Relaxed structures: Nb3Al2C

In Nb3Al2C, one Al atom in 8 was replaced by Ni, As or Tl. All runs used one cell of 24 atoms, in which the atoms and the lattice relaxed.

Nb3Al2C (P4132), relaxed in SOGGA (VASP):
{"group": "P4_132", "cell": {"a": 7.036}, "sites": [["Al", "8c", 0.0691, 0.0691, 0.0691], ["C", "4a", 0.125, 0.625, 0.875], ["Nb", "12d", 0.0452, 0.875, 0.7048]]}

Ni substituting for Al in Nb3Al2C (P4132), 1 in 8, relaxed in r2SCAN (VASP):
{"group": "R3", "cell": {"a": 9.988, "c": 12.279}, "sites": [["Al", "3a", 0, 0, 0.6798], ["Al", "9b", 0.0627, 0.5969, 0.7711], ["Al", "9b", 0.1168, 0.7389, 0.3088], ["C", "3a", 0, 0, 0.3746], ["C", "9b", 0.0004, 0.2502, 0.8768], ["Nb", "9b", 0.0013, 0.4194, 0.3757], ["Nb", "9b", 0.0553, 0.194, 0.4878], ["Nb", "9b", 0.1661, 0.6667, 0.5419], ["Nb", "9b", 0.1933, 0.0558, 0.2626], ["Ni", "3a", 0, 0, 0.0716]]}

Ni substituting for Al in Nb3Al2C (P4132), 1 in 8, relaxed in PBEsol (VASP):
{"group": "R3", "cell": {"a": 9.93, "c": 12.203}, "sites": [["Al", "3a", 0, 0, 0.6807], ["Al", "9b", 0.0621, 0.5958, 0.7708], ["Al", "9b", 0.1175, 0.7402, 0.309], ["C", "3a", 0, 0, 0.3747], ["C", "9b", 0.0005, 0.2502, 0.8769], ["Nb", "9b", 0.0012, 0.4194, 0.3758], ["Nb", "9b", 0.0551, 0.1941, 0.4876], ["Nb", "9b", 0.1662, 0.667, 0.542], ["Nb", "9b", 0.1934, 0.0559, 0.2625], ["Ni", "3a", 0, 0, 0.0706]]}

Ni substituting for Al in Nb3Al2C (P4132), 1 in 8, relaxed in SOGGA (VASP):
{"group": "R3", "cell": {"a": 9.909, "c": 12.177}, "sites": [["Al", "3a", 0, 0, 0.6809], ["Al", "9b", 0.0615, 0.5954, 0.7708], ["Al", "9b", 0.1178, 0.7406, 0.3092], ["C", "3a", 0, 0, 0.3747], ["C", "9b", 0.0005, 0.2502, 0.8767], ["Nb", "9b", 0.0008, 0.4194, 0.3757], ["Nb", "9b", 0.0551, 0.1941, 0.4877], ["Nb", "9b", 0.1661, 0.6667, 0.5422], ["Nb", "9b", 0.1932, 0.0558, 0.2624], ["Ni", "3a", 0, 0, 0.0704]]}

As substituting for Al in Nb3Al2C (P4132), 1 in 8, relaxed in r2SCAN (VASP):
{"group": "R3", "cell": {"a": 10.035, "c": 12.227}, "sites": [["Al", "3a", 0, 0, 0.6795], ["Al", "9b", 0.0398, 0.5924, 0.7736], ["Al", "9b", 0.1218, 0.74, 0.3097], ["As", "3a", 0, 0, 0.0728], ["C", "3a", 0, 0, 0.3743], ["C", "9b", 0.0006, 0.2484, 0.8751], ["Nb", "9b", 0.0547, 0.1938, 0.4891], ["Nb", "9b", 0.0877, 0.334, 0.7088], ["Nb", "9b", 0.1627, 0.6673, 0.5414], ["Nb", "9b", 0.1942, 0.0568, 0.26]]}

As substituting for Al in Nb3Al2C (P4132), 1 in 8, relaxed in PBEsol (VASP):
{"group": "R3", "cell": {"a": 9.973, "c": 12.157}, "sites": [["Al", "3a", 0, 0, 0.6806], ["Al", "9b", 0.0395, 0.5913, 0.7733], ["Al", "9b", 0.1223, 0.7413, 0.3101], ["As", "3a", 0, 0, 0.072], ["C", "3a", 0, 0, 0.3746], ["C", "9b", 0.0005, 0.2487, 0.8748], ["Nb", "9b", 0.0549, 0.1936, 0.489], ["Nb", "9b", 0.0879, 0.3348, 0.7087], ["Nb", "9b", 0.163, 0.6672, 0.5417], ["Nb", "9b", 0.194, 0.0566, 0.26]]}

As substituting for Al in Nb3Al2C (P4132), 1 in 8, relaxed in SOGGA (VASP):
{"group": "R3", "cell": {"a": 9.95, "c": 12.13}, "sites": [["Al", "3a", 0, 0, 0.681], ["Al", "9b", 0.0396, 0.591, 0.7733], ["Al", "9b", 0.1224, 0.7417, 0.3103], ["As", "3a", 0, 0, 0.0715], ["C", "3a", 0, 0, 0.3747], ["C", "9b", 0.0003, 0.2488, 0.8742], ["Nb", "9b", 0.0001, 0.8294, 0.8756], ["Nb", "9b", 0.0552, 0.1937, 0.4892], ["Nb", "9b", 0.0885, 0.3358, 0.7085], ["Nb", "9b", 0.1937, 0.0567, 0.2599]]}

Tl substituting for Al in Nb3Al2C (P4132), 1 in 8, relaxed in r2SCAN (VASP):
{"group": "R3", "cell": {"a": 10.073, "c": 12.344}, "sites": [["Al", "3a", 0, 0, 0.6791], ["Al", "9b", 0.0399, 0.5925, 0.7745], ["Al", "9b", 0.1202, 0.7386, 0.3093], ["C", "3a", 0, 0, 0.3744], ["C", "9b", 0.0009, 0.2498, 0.8774], ["Nb", "9b", 0.0059, 0.4223, 0.3757], ["Nb", "9b", 0.0548, 0.1929, 0.4876], ["Nb", "9b", 0.1635, 0.6698, 0.5381], ["Nb", "9b", 0.1948, 0.4701, 0.9305], ["Tl", "3a", 0, 0, 0.0673]]}

Tl substituting for Al in Nb3Al2C (P4132), 1 in 8, relaxed in PBEsol (VASP):
{"group": "R3", "cell": {"a": 10.012, "c": 12.269}, "sites": [["Al", "3a", 0, 0, 0.6801], ["Al", "9b", 0.0393, 0.5909, 0.774], ["Al", "9b", 0.1208, 0.7402, 0.3097], ["C", "3a", 0, 0, 0.3746], ["C", "9b", 0.0007, 0.2497, 0.8772], ["Nb", "9b", 0.0053, 0.4221, 0.3757], ["Nb", "9b", 0.0548, 0.1929, 0.4878], ["Nb", "9b", 0.1632, 0.6694, 0.5383], ["Nb", "9b", 0.195, 0.4705, 0.9302], ["Tl", "3a", 0, 0, 0.0668]]}

Tl substituting for Al in Nb3Al2C (P4132), 1 in 8, relaxed in SOGGA (VASP):
{"group": "R3", "cell": {"a": 9.991, "c": 12.241}, "sites": [["Al", "3a", 0, 0, 0.6804], ["Al", "9b", 0.0393, 0.5905, 0.7738], ["Al", "9b", 0.121, 0.7406, 0.3098], ["C", "3a", 0, 0, 0.3746], ["C", "9b", 0.0006, 0.2496, 0.877], ["Nb", "9b", 0.005, 0.4221, 0.3757], ["Nb", "9b", 0.0549, 0.1929, 0.4879], ["Nb", "9b", 0.163, 0.6691, 0.5386], ["Nb", "9b", 0.1951, 0.4707, 0.93], ["Tl", "3a", 0, 0, 0.0665]]}
